Relaxed structures: Pt3Cd3ZnSn

In Pt3Cd3ZnSn, every Cd atom was replaced by Li, Mg or Hg. Each began in the structure of Pt3Cd3ZnSn, and the atoms and the lattice relaxed within its symmetry.

Pt3Mg3ZnSn (Pmm2), held on the lattice of Pt3Cd3ZnSn, relaxed in LDA (VASP):
{"group": "Pmm2", "cell": {"a": 4.355, "b": 5.898, "c": 5.25}, "sites": [["Mg", "1c", 0.5, 0, 0.6701], ["Mg", "2h", 0.5, 0.2544, 0.1634], ["Pt", "1b", 0, 0.5, 0.3305], ["Pt", "2g", 0, 0.2456, 0.8474], ["Sn", "1d", 0.5, 0.5, 0.6651], ["Zn", "1a", 0, 0, 0.3128]]}
